Relaxed structures: Mo2SSe3

Sheets with different numbers of (001) layers were taken from layered Mo2SSe3, stacked as in the bulk. Indices refer to the conventional cell of the ordered crystal (P2/m). On the hexagonal axes of the simpler crystal in which S and Se aren't told apart, (001) is of the type {0001}. Each sheet stands free in vacuum, and its atoms and in-plane lattice relaxed.

Mo2SSe3 (P2/m), relaxed in r2SCAN+D3(BJ) (VASP):
{"group": "P2/m", "cell": {"a": 5.656, "b": 3.268, "c": 12.868, "beta": 90.49}, "sites": [["Mo", "2m", 0.3352, 0, 0.2545], ["Mo", "2n", 0.1586, 0.5, 0.7456], ["S", "2n", 0.1737, 0.5, 0.3715], ["Se", "2m", 0.3254, 0, 0.6156], ["Se", "2m", 0.3314, 0, 0.8744], ["Se", "2n", 0.1697, 0.5, 0.123]]}

A sheet of Mo2SSe3 (P2/m), 1 layer, relaxed in r2SCAN+D3(BJ) (VASP):
6
Lattice="5.6603 0 0 0 3.2703 0 0 0 16.399" pbc="T T F"
Se 0.946 1.635 6.514
Se 3.773 0 6.55
Mo 1.87 0 8.206
Mo 4.736 1.635 8.21
S 0.946 1.635 9.714
Se 3.772 0 9.884

A sheet of Mo2SSe3 (P2/m), 2 layers, relaxed in r2SCAN+D3(BJ) (VASP):
12
Lattice="5.6579 0 0 0 3.2691 0 0 0 22.6052" pbc="T T F"
Se 0.945 1.635 6.437
Se 3.769 0 6.471
Mo 1.868 0 8.13
Mo 4.731 1.635 8.13
S 0.941 1.635 9.637
Se 3.773 0 9.804
Se 1.771 0 12.801
S 4.602 1.635 12.968
Mo 3.676 0 14.475
Mo 0.812 1.635 14.475
Se 1.775 0 16.134
Se 4.598 1.635 16.168

A sheet of Mo2SSe3 (P2/m), 2 layers, relaxed in PBE+D3(BJ) (VASP):
12
Lattice="5.619 0 0 0 3.2473 0 0 0 22.6052" pbc="T T F"
Se 3.744 0 6.519
Se 0.942 1.624 6.487
Mo 1.858 0 8.199
Mo 4.7 1.624 8.197
S 0.936 1.624 9.717
Se 3.75 0 9.889
Se 1.755 0 12.716
S 4.569 1.624 12.889
Mo 3.647 0 14.406
Mo 0.805 1.624 14.408
Se 1.761 0 16.086
Se 4.564 1.624 16.118
